Relaxed structures: Ni2GeSi

Biaxial strain was applied to Ni2GeSi in the (001) plane. Positive strain is tensile. Indices refer to the conventional cell of the ordered crystal (P21/m). The atoms and the rest of the lattice relaxed, so that the only stress is the imposed one.

Ni2GeSi (P21/m), relaxed in WC (GPAW):
{"group": "P2_1/m", "cell": {"a": 5.242, "b": 3.378, "c": 5.685, "beta": 90.07}, "sites": [["Ge", "2e", 0.3128, 0.75, 0.9101], ["Ni", "2e", 0.0019, 0.25, 0.8005], ["Ni", "2e", 0.4879, 0.75, 0.3208], ["Si", "2e", 0.1836, 0.25, 0.4193]]}

Ni2GeSi (P21/m), -2% biaxial strain in the (001) plane, relaxed in r2SCAN (VASP):
{"group": "P2_1/m", "cell": {"a": 5.128, "b": 3.299, "c": 5.843, "beta": 90.15}, "sites": [["Ge", "2e", 0.3119, 0.25, 0.0829], ["Ni", "2e", 0.0013, 0.75, 0.2045], ["Ni", "2e", 0.4898, 0.25, 0.6815], ["Si", "2e", 0.1836, 0.75, 0.5749]]}

Ni2GeSi (P21/m), -2% biaxial strain in the (001) plane, relaxed in PBEsol (VASP):
{"group": "P2_1/m", "cell": {"a": 5.124, "b": 3.303, "c": 5.79, "beta": 90.12}, "sites": [["Ge", "2e", 0.3129, 0.25, 0.0856], ["Ni", "2e", 0.0023, 0.75, 0.2015], ["Ni", "2e", 0.4882, 0.25, 0.6799], ["Si", "2e", 0.1831, 0.75, 0.5772]]}

Ni2GeSi (P21/m), -1% biaxial strain in the (001) plane, relaxed in r2SCAN (VASP):
{"group": "P2_1/m", "cell": {"a": 5.181, "b": 3.332, "c": 5.78, "beta": 90.05}, "sites": [["Ge", "2e", 0.3123, 0.25, 0.0849], ["Ni", "2e", 0.0013, 0.75, 0.2029], ["Ni", "2e", 0.4895, 0.25, 0.6808], ["Si", "2e", 0.1834, 0.75, 0.5766]]}

Ni2GeSi (P21/m), +1% biaxial strain in the (001) plane, relaxed in r2SCAN (VASP):
{"group": "P2_1/m", "cell": {"a": 5.285, "b": 3.4, "c": 5.67, "beta": 90.14}, "sites": [["Ge", "2e", 0.3123, 0.75, 0.9109], ["Ni", "2e", 0.0007, 0.25, 0.799], ["Ni", "2e", 0.4892, 0.75, 0.32], ["Si", "2e", 0.1834, 0.25, 0.4203]]}

Ni2GeSi (P21/m), +2% biaxial strain in the (001) plane, relaxed in r2SCAN (VASP):
{"group": "P2_1/m", "cell": {"a": 5.337, "b": 3.433, "c": 5.616, "beta": 90.22}, "sites": [["Ge", "2e", 0.3122, 0.75, 0.9088], ["Ni", "2e", 0.0003, 0.25, 0.7998], ["Ni", "2e", 0.4892, 0.75, 0.3203], ["Si", "2e", 0.1835, 0.25, 0.4188]]}

Ni2GeSi (P21/m), +2% biaxial strain in the (001) plane, relaxed in WC (GPAW):
{"group": "P2_1/m", "cell": {"a": 5.346, "b": 3.446, "c": 5.567, "beta": 90.26}, "sites": [["Ge", "2e", 0.3127, 0.75, 0.9054], ["Ni", "2e", 0.0016, 0.25, 0.8024], ["Ni", "2e", 0.4872, 0.75, 0.3216], ["Si", "2e", 0.1837, 0.25, 0.4157]]}

Ni2GeSi (P21/m), +2% biaxial strain in the (001) plane, other dimensions held, relaxed in r2SCAN (VASP):
{"group": "P2_1/m", "cell": {"a": 5.338, "b": 3.433, "c": 5.722, "beta": 90.06}, "sites": [["Ge", "2e", 0.3109, 0.75, 0.9112], ["Ni", "2e", 0.0006, 0.75, 0.2031], ["Ni", "2e", 0.4905, 0.75, 0.3192], ["Si", "2e", 0.185, 0.25, 0.4206]]}
